Relaxed structures: Fe2TlS2

Films of Fe2TlS2 with (100) faces were cut to different thicknesses. Each has the bulk's composition, and bare surfaces. The in-plane lattice was held at the bulk's, and all atoms relaxed.

Fe2TlS2 (I4/mmm), relaxed in PBEsol:
{"group": "I4/mmm", "cell": {"a": 3.632, "c": 12.716}, "sites": [["Fe", "4d", 0, 0.5, 0.25], ["S", "4e", 0, 0, 0.3407], ["Tl", "2a", 0, 0, 0]]}

The (100) surface of Fe2TlS2 (I4/mmm), 3.6 Å film, relaxed in PBEsol:
10
Lattice="12.719 0 0 0 3.6323 0 0 0 14.8158" pbc="T T F"
S 3.675 1.816 6.077
S 9.044 1.816 6.077
Fe 4.045 0 7.141
Fe 8.674 0 7.141
Tl 0 0 7.357
Tl 6.36 1.816 7.459
Fe 2.314 1.816 7.675
Fe 10.405 1.816 7.675
S 2.684 0 8.739
S 10.035 0 8.739

The (100) surface of Fe2TlS2 (I4/mmm), 3.6 Å film, relaxed in r2SCAN:
10
Lattice="13.0548 0 0 0 3.6522 0 0 0 14.8158" pbc="T T F"
S 3.788 1.826 6.085
S 9.266 1.826 6.085
Fe 4.131 0 7.149
Fe 8.924 0 7.149
Tl 0 0 7.307
Tl 6.527 1.826 7.509
Fe 2.396 1.826 7.667
Fe 10.658 1.826 7.667
S 2.739 0 8.731
S 10.316 0 8.731

The (100) surface of Fe2TlS2 (I4/mmm), 5.4 Å film, spin-polarized, relaxed in PBEsol (doubtful):
15
Lattice="12.719 0 0 0 3.6323 0 0 0 16.6317" pbc="T T F"
Tl 6.36 1.816 5.758
S 2.665 1.816 6.405
S 10.054 1.816 6.405
Fe 3.818 0 6.528
Fe 8.901 0 6.528
Tl 0 0 8.316
S 4.894 0 8.316
S 7.825 0 8.316
Fe 3.705 1.816 8.316
Fe 9.014 1.816 8.316
Fe 3.818 0 10.104
Fe 8.901 0 10.104
S 2.665 1.816 10.227
S 10.054 1.816 10.227
Tl 6.36 1.816 10.874

The (100) surface of Fe2TlS2 (I4/mmm), 7.3 Å film, relaxed in PBEsol:
20
Lattice="12.719 0 0 0 3.6323 0 0 0 18.4475" pbc="T T F"
S 3.368 1.816 6.266
Tl 6.36 1.816 6.323
S 9.351 1.816 6.266
Fe 4.371 0 6.834
Fe 8.348 0 6.834
Tl 0 0 7.654
Fe 3.553 1.816 8.405
Fe 9.166 1.816 8.405
S 4.616 0 8.916
S 8.103 0 8.916
S 1.743 1.816 9.531
S 10.976 1.816 9.531
Fe 2.807 0 10.042
Fe 9.912 0 10.042
Tl 6.36 1.816 10.794
Fe 1.989 1.816 11.614
Fe 10.73 1.816 11.614
Tl 0 0 12.124
S 2.991 0 12.182
S 9.728 0 12.182

The (100) surface of Fe2TlS2 (I4/mmm), 7.3 Å film, relaxed in r2SCAN:
20
Lattice="13.0548 0 0 0 3.6522 0 0 0 18.4475" pbc="T T F"
S 3.493 1.826 6.26
Tl 6.527 1.826 6.334
S 9.561 1.826 6.26
Fe 4.497 0 6.848
Fe 8.558 0 6.848
Tl 0 0 7.606
Fe 3.655 1.826 8.411
Fe 9.399 1.826 8.411
S 4.71 0 8.942
S 8.345 0 8.942
S 1.818 1.826 9.505
S 11.237 1.826 9.505
Fe 2.872 0 10.037
Fe 10.183 0 10.037
Tl 6.527 1.826 10.841
Fe 2.03 1.826 11.6
Fe 11.024 1.826 11.6
Tl 0 0 12.113
S 3.034 0 12.187
S 10.021 0 12.187
